Relaxed structures: Cs2PtCl2Br2

Biaxial strain was applied to Cs2PtCl2Br2 in the (001) plane. Positive strain is tensile. Indices refer to the conventional cell of the ordered crystal (Pmm2). On the tetragonal axes of the simpler crystal in which Cl and Br aren't told apart, (001) is of the type {100}. The atoms and the rest of the lattice relaxed, so that the only stress is the imposed one.

Cs2PtCl2Br2 (Pmm2), relaxed in r2SCAN (our DFT code):
{"group": "Pmm2", "cell": {"a": 4.841, "b": 7.593, "c": 7.585}, "sites": [["Br", "2h", 0.5, 0.2285, 0.7093], ["Cl", "2h", 0.5, 0.2164, 0.2644], ["Cs", "1a", 0, 0, 0], ["Cs", "1b", 0, 0.5, 0.4613], ["Pt", "1c", 0.5, 0, 0.4821]]}

Cs2PtCl2Br2 (Pmm2), relaxed in vdW-DF3-opt2 (Quantum ESPRESSO):
{"group": "Pmm2", "cell": {"a": 4.789, "b": 7.414, "c": 7.397}, "sites": [["Br", "2h", 0.5, 0.235, 0.716], ["Cl", "2h", 0.5, 0.2223, 0.2585], ["Cs", "1a", 0, 0, 0.0002], ["Cs", "1b", 0, 0.5, 0.4592], ["Pt", "1c", 0.5, 0, 0.4823]]}

Cs2PtCl2Br2 (Pmm2), relaxed in HISS (our DFT code):
{"group": "Pmm2", "cell": {"a": 4.798, "b": 7.65, "c": 7.647}, "sites": [["Br", "2h", 0.5, 0.2255, 0.7062], ["Cl", "2h", 0.5, 0.2134, 0.2675], ["Cs", "1a", 0, 0, 0.9987], ["Cs", "1b", 0, 0.5, 0.4627], ["Pt", "1c", 0.5, 0, 0.4822]]}

Cs2PtCl2Br2 (Pmm2), relaxed in rev-vdW-DF2 (CP2K):
{"group": "Pmm2", "cell": {"a": 4.891, "b": 7.481, "c": 7.461}, "sites": [["Br", "2h", 0.5, 0.2347, 0.7157], ["Cl", "2h", 0.5, 0.2219, 0.2588], ["Cs", "1a", 0, 0, 0.0009], ["Cs", "1b", 0, 0.5, 0.4588], ["Pt", "1c", 0.5, 0, 0.4822]]}

Cs2PtCl2Br2 (Pmm2), -1% biaxial strain in the (001) plane, relaxed in r2SCAN (our DFT code):
{"group": "Pmm2", "cell": {"a": 4.792, "b": 7.519, "c": 7.64}, "sites": [["Br", "2h", 0.5, 0.2299, 0.7086], ["Cl", "2h", 0.5, 0.2177, 0.2652], ["Cs", "1a", 0, 0, 0.9998], ["Cs", "1b", 0, 0.5, 0.4612], ["Pt", "1c", 0.5, 0, 0.4823]]}

Cs2PtCl2Br2 (Pmm2), -1% biaxial strain in the (001) plane, relaxed in PBEsol (our DFT code):
{"group": "Pmm2", "cell": {"a": 4.734, "b": 7.391, "c": 7.516}, "sites": [["Br", "2h", 0.5, 0.2316, 0.7102], ["Cl", "2h", 0.5, 0.2195, 0.2635], ["Cs", "1a", 0, 0, 0.9994], ["Cs", "1b", 0, 0.5, 0.4623], ["Pt", "1c", 0.5, 0, 0.4818]]}

Cs2PtCl2Br2 (Pmm2), -1% biaxial strain in the (001) plane, relaxed in vdW-DF3-opt2 (Quantum ESPRESSO):
{"group": "Pmm2", "cell": {"a": 4.741, "b": 7.341, "c": 7.454}, "sites": [["Br", "2h", 0.5, 0.2361, 0.7153], ["Cl", "2h", 0.5, 0.2235, 0.2592], ["Cs", "1a", 0, 0, 0], ["Cs", "1b", 0, 0.5, 0.4595], ["Pt", "1c", 0.5, 0, 0.4823]]}

Cs2PtCl2Br2 (Pmm2), -1% biaxial strain in the (001) plane, relaxed in HISS (our DFT code):
{"group": "Pmm2", "cell": {"a": 4.751, "b": 7.573, "c": 7.694}, "sites": [["Br", "2h", 0.5, 0.227, 0.7056], ["Cl", "2h", 0.5, 0.2148, 0.2683], ["Cs", "1a", 0, 0, 0.9984], ["Cs", "1b", 0, 0.5, 0.4624], ["Pt", "1c", 0.5, 0, 0.4823]]}

Cs2PtCl2Br2 (Pmm2), -1% biaxial strain in the (001) plane, relaxed in HSE06 (our DFT code):
{"group": "Pmm2", "cell": {"a": 4.817, "b": 7.614, "c": 7.734}, "sites": [["Br", "2h", 0.5, 0.2262, 0.705], ["Cl", "2h", 0.5, 0.2144, 0.2687], ["Cs", "1a", 0, 0, 0.9987], ["Cs", "1b", 0, 0.5, 0.4625], ["Pt", "1c", 0.5, 0, 0.4822]]}

Cs2PtCl2Br2 (Pmm2), -1% biaxial strain in the (001) plane, relaxed in rev-vdW-DF2 (CP2K):
{"group": "Pmm2", "cell": {"a": 4.842, "b": 7.406, "c": 7.517}, "sites": [["Br", "2h", 0.5, 0.2359, 0.7149], ["Cl", "2h", 0.5, 0.2231, 0.2596], ["Cs", "1a", 0, 0, 0.0007], ["Cs", "1b", 0, 0.5, 0.459], ["Pt", "1c", 0.5, 0, 0.4822]]}

Cs2PtCl2Br2 (Pmm2), -2% biaxial strain in the (001) plane, relaxed in r2SCAN (our DFT code):
{"group": "Pmm2", "cell": {"a": 4.743, "b": 7.443, "c": 7.698}, "sites": [["Br", "2h", 0.5, 0.2312, 0.7079], ["Cl", "2h", 0.5, 0.219, 0.266], ["Cs", "1a", 0, 0, 0.9996], ["Cs", "1b", 0, 0.5, 0.4612], ["Pt", "1c", 0.5, 0, 0.4823]]}

Cs2PtCl2Br2 (Pmm2), -2% biaxial strain in the (001) plane, relaxed in PBEsol (our DFT code):
{"group": "Pmm2", "cell": {"a": 4.687, "b": 7.316, "c": 7.574}, "sites": [["Br", "2h", 0.5, 0.2328, 0.7095], ["Cl", "2h", 0.5, 0.2207, 0.2642], ["Cs", "1a", 0, 0, 0.9992], ["Cs", "1b", 0, 0.5, 0.4622], ["Pt", "1c", 0.5, 0, 0.4819]]}

Cs2PtCl2Br2 (Pmm2), -2% biaxial strain in the (001) plane, relaxed in vdW-DF3-opt2 (Quantum ESPRESSO):
{"group": "Pmm2", "cell": {"a": 4.693, "b": 7.267, "c": 7.517}, "sites": [["Br", "2h", 0.5, 0.2372, 0.7145], ["Cl", "2h", 0.5, 0.2246, 0.2599], ["Cs", "1a", 0, 0, 0.9999], ["Cs", "1b", 0, 0.5, 0.4599], ["Pt", "1c", 0.5, 0, 0.4823]]}

Cs2PtCl2Br2 (Pmm2), -2% biaxial strain in the (001) plane, relaxed in HISS (our DFT code):
{"group": "Pmm2", "cell": {"a": 4.703, "b": 7.496, "c": 7.744}, "sites": [["Br", "2h", 0.5, 0.2284, 0.7051], ["Cl", "2h", 0.5, 0.2161, 0.2689], ["Cs", "1a", 0, 0, 0.9982], ["Cs", "1b", 0, 0.5, 0.4622], ["Pt", "1c", 0.5, 0, 0.4824]]}

Cs2PtCl2Br2 (Pmm2), -2% biaxial strain in the (001) plane, relaxed in HSE06 (our DFT code):
{"group": "Pmm2", "cell": {"a": 4.768, "b": 7.537, "c": 7.782}, "sites": [["Br", "2h", 0.5, 0.2276, 0.7045], ["Cl", "2h", 0.5, 0.2157, 0.2694], ["Cs", "1a", 0, 0, 0.9985], ["Cs", "1b", 0, 0.5, 0.4622], ["Pt", "1c", 0.5, 0, 0.4823]]}

Cs2PtCl2Br2 (Pmm2), -2% biaxial strain in the (001) plane, relaxed in rev-vdW-DF2 (CP2K):
{"group": "Pmm2", "cell": {"a": 4.793, "b": 7.331, "c": 7.577}, "sites": [["Br", "2h", 0.5, 0.237, 0.7142], ["Cl", "2h", 0.5, 0.2243, 0.2602], ["Cs", "1a", 0, 0, 0.0006], ["Cs", "1b", 0, 0.5, 0.4593], ["Pt", "1c", 0.5, 0, 0.4822]]}

Cs2PtCl2Br2 (Pmm2), -3% biaxial strain in the (001) plane, relaxed in r2SCAN (our DFT code):
{"group": "Pmm2", "cell": {"a": 4.695, "b": 7.367, "c": 7.759}, "sites": [["Br", "2h", 0.5, 0.2324, 0.7072], ["Cl", "2h", 0.5, 0.2202, 0.2667], ["Cs", "1a", 0, 0, 0.9994], ["Cs", "1b", 0, 0.5, 0.4614], ["Pt", "1c", 0.5, 0, 0.4824]]}

Cs2PtCl2Br2 (Pmm2), -3% biaxial strain in the (001) plane, relaxed in PBEsol (our DFT code):
{"group": "Pmm2", "cell": {"a": 4.639, "b": 7.241, "c": 7.636}, "sites": [["Br", "2h", 0.5, 0.234, 0.7089], ["Cl", "2h", 0.5, 0.2218, 0.265], ["Cs", "1a", 0, 0, 0.999], ["Cs", "1b", 0, 0.5, 0.4623], ["Pt", "1c", 0.5, 0, 0.4819]]}

Cs2PtCl2Br2 (Pmm2), -3% biaxial strain in the (001) plane, relaxed in vdW-DF3-opt2 (Quantum ESPRESSO):
{"group": "Pmm2", "cell": {"a": 4.645, "b": 7.193, "c": 7.584}, "sites": [["Br", "2h", 0.5, 0.2381, 0.7137], ["Cl", "2h", 0.5, 0.2257, 0.2606], ["Cs", "1a", 0, 0, 0.9997], ["Cs", "1b", 0, 0.5, 0.4603], ["Pt", "1c", 0.5, 0, 0.4822]]}

Cs2PtCl2Br2 (Pmm2), -3% biaxial strain in the (001) plane, relaxed in HISS (our DFT code):
{"group": "Pmm2", "cell": {"a": 4.655, "b": 7.42, "c": 7.797}, "sites": [["Br", "2h", 0.5, 0.2297, 0.7045], ["Cl", "2h", 0.5, 0.2174, 0.2696], ["Cs", "1a", 0, 0, 0.9981], ["Cs", "1b", 0, 0.5, 0.4621], ["Pt", "1c", 0.5, 0, 0.4825]]}

Cs2PtCl2Br2 (Pmm2), -3% biaxial strain in the (001) plane, relaxed in HSE06 (our DFT code):
{"group": "Pmm2", "cell": {"a": 4.72, "b": 7.46, "c": 7.834}, "sites": [["Br", "2h", 0.5, 0.229, 0.704], ["Cl", "2h", 0.5, 0.217, 0.27], ["Cs", "1a", 0, 0, 0.9983], ["Cs", "1b", 0, 0.5, 0.4621], ["Pt", "1c", 0.5, 0, 0.4824]]}

Cs2PtCl2Br2 (Pmm2), -3% biaxial strain in the (001) plane, relaxed in rev-vdW-DF2 (CP2K):
{"group": "Pmm2", "cell": {"a": 4.744, "b": 7.257, "c": 7.641}, "sites": [["Br", "2h", 0.5, 0.238, 0.7134], ["Cl", "2h", 0.5, 0.2254, 0.2609], ["Cs", "1a", 0, 0, 0.0004], ["Cs", "1b", 0, 0.5, 0.4597], ["Pt", "1c", 0.5, 0, 0.4821]]}

Cs2PtCl2Br2 (Pmm2), -3% biaxial strain in the (001) plane, other dimensions held, relaxed in r2SCAN (our DFT code):
{"group": "Pmm2", "cell": {"a": 4.695, "b": 7.367, "c": 7.586}, "sites": [["Br", "2h", 0.5, 0.2336, 0.7111], ["Cl", "2h", 0.5, 0.2211, 0.2632], ["Cs", "1a", 0, 0, 0.9993], ["Cs", "1b", 0, 0.5, 0.4605], ["Pt", "1c", 0.5, 0, 0.4826]]}

Cs2PtCl2Br2 (Pmm2), -3% biaxial strain in the (001) plane, other dimensions held, relaxed in PBEsol (our DFT code):
{"group": "Pmm2", "cell": {"a": 4.639, "b": 7.241, "c": 7.462}, "sites": [["Br", "2h", 0.5, 0.2353, 0.7129], ["Cl", "2h", 0.5, 0.2229, 0.2613], ["Cs", "1a", 0, 0, 0.999], ["Cs", "1b", 0, 0.5, 0.4614], ["Pt", "1c", 0.5, 0, 0.4821]]}

Cs2PtCl2Br2 (Pmm2), -3% biaxial strain in the (001) plane, other dimensions held, relaxed in vdW-DF3-opt2 (Quantum ESPRESSO):
{"group": "Pmm2", "cell": {"a": 4.645, "b": 7.193, "c": 7.398}, "sites": [["Br", "2h", 0.5, 0.2397, 0.7179], ["Cl", "2h", 0.5, 0.227, 0.2568], ["Cs", "1a", 0, 0, 0.9997], ["Cs", "1b", 0, 0.5, 0.4593], ["Pt", "1c", 0.5, 0, 0.4824]]}

Cs2PtCl2Br2 (Pmm2), -3% biaxial strain in the (001) plane, other dimensions held, relaxed in HISS (our DFT code):
{"group": "Pmm2", "cell": {"a": 4.655, "b": 7.42, "c": 7.647}, "sites": [["Br", "2h", 0.5, 0.2307, 0.7079], ["Cl", "2h", 0.5, 0.2181, 0.2665], ["Cs", "1a", 0, 0, 0.9981], ["Cs", "1b", 0, 0.5, 0.4613], ["Pt", "1c", 0.5, 0, 0.4827]]}

Cs2PtCl2Br2 (Pmm2), -3% biaxial strain in the (001) plane, other dimensions held, relaxed in HSE06 (our DFT code):
{"group": "Pmm2", "cell": {"a": 4.72, "b": 7.46, "c": 7.688}, "sites": [["Br", "2h", 0.5, 0.2299, 0.7073], ["Cl", "2h", 0.5, 0.2177, 0.2671], ["Cs", "1a", 0, 0, 0.9984], ["Cs", "1b", 0, 0.5, 0.4613], ["Pt", "1c", 0.5, 0, 0.4825]]}

Cs2PtCl2Br2 (Pmm2), -3% biaxial strain in the (001) plane, other dimensions held, relaxed in rev-vdW-DF2 (CP2K):
{"group": "Pmm2", "cell": {"a": 4.744, "b": 7.257, "c": 7.462}, "sites": [["Br", "2h", 0.5, 0.2394, 0.7175], ["Cl", "2h", 0.5, 0.2266, 0.2572], ["Cs", "1a", 0, 0, 0.0003], ["Cs", "1b", 0, 0.5, 0.4587], ["Pt", "1c", 0.5, 0, 0.4823]]}
